Relaxed structures: Hf3TiP4

The Ti and Hf atoms of Hf3TiP4 were arranged in different patterns on the sites that they share. All patterns used one cell of 16 atoms with 8 of these sites, and the atoms and the lattice relaxed.

Hf3TiP4 (P3m1), relaxed in PBEsol (VASP):
{"group": "P3m1", "cell": {"a": 3.587, "c": 12.123}, "sites": [["Hf", "1a", 0, 0, 0.4942], ["Hf", "1c", "2/3", "1/3", 0.0071], ["Hf", "1c", "2/3", "1/3", 0.734], ["P", "1a", 0, 0, 0.8706], ["P", "1b", "1/3", "2/3", 0.1278], ["P", "1b", "1/3", "2/3", 0.6142], ["P", "1c", "2/3", "1/3", 0.358], ["Ti", "1a", 0, 0, 0.2321]]}

Hf3TiP4 (P-6m2), P-6m2 order with 50% unlike pairs, relaxed in PBEsol (VASP):
{"group": "P-6m2", "cell": {"a": 3.588, "c": 24.237}, "sites": [["Hf", "2g", 0, 0, 0.1882], ["Hf", "2i", "2/3", "1/3", 0.0683], ["Hf", "2i", "2/3", "1/3", 0.4318], ["P", "1a", 0, 0, 0], ["P", "1b", 0, 0, 0.5], ["P", "2h", "1/3", "2/3", 0.1282], ["P", "2h", "1/3", "2/3", 0.3714], ["P", "2i", "2/3", "1/3", 0.2563], ["Ti", "2g", 0, 0, 0.3192]]}

Hf3TiP4 (P-3m1), relaxed in PBEsol (VASP):
{"group": "P-3m1", "cell": {"a": 3.587, "c": 24.257}, "sites": [["Hf", "2d", "1/3", "2/3", 0.184], ["Hf", "2d", "1/3", "2/3", 0.5596], ["Hf", "2d", "1/3", "2/3", 0.6962], ["P", "1a", 0, 0, 0], ["P", "1b", 0, 0, 0.5], ["P", "2c", 0, 0, 0.2439], ["P", "2d", "1/3", "2/3", 0.372], ["P", "2d", "1/3", "2/3", 0.8842], ["Ti", "2d", "1/3", "2/3", 0.0532]]}

Hf3TiP4 (P-6m2), P-6m2 order with 0% unlike pairs, relaxed in r2SCAN (VASP):
{"group": "P-6m2", "cell": {"a": 3.624, "c": 24.329}, "sites": [["Hf", "2g", 0, 0, 0.4318], ["Hf", "2i", "2/3", "1/3", 0.1765], ["Hf", "2i", "2/3", "1/3", 0.3127], ["P", "1e", "2/3", "1/3", 0], ["P", "1f", "2/3", "1/3", 0.5], ["P", "2g", 0, 0, 0.2445], ["P", "2h", "1/3", "2/3", 0.1162], ["P", "2h", "1/3", "2/3", 0.3722], ["Ti", "2g", 0, 0, 0.063]]}

Hf3TiP4 (P-6m2), P-6m2 order with 0% unlike pairs, relaxed in PBEsol (VASP):
{"group": "P-6m2", "cell": {"a": 3.588, "c": 24.237}, "sites": [["Hf", "2g", 0, 0, 0.4316], ["Hf", "2i", "2/3", "1/3", 0.1757], ["Hf", "2i", "2/3", "1/3", 0.3122], ["P", "1e", "2/3", "1/3", 0], ["P", "1f", "2/3", "1/3", 0.5], ["P", "2g", 0, 0, 0.2438], ["P", "2h", "1/3", "2/3", 0.1151], ["P", "2h", "1/3", "2/3", 0.3719], ["Ti", "2g", 0, 0, 0.0627]]}
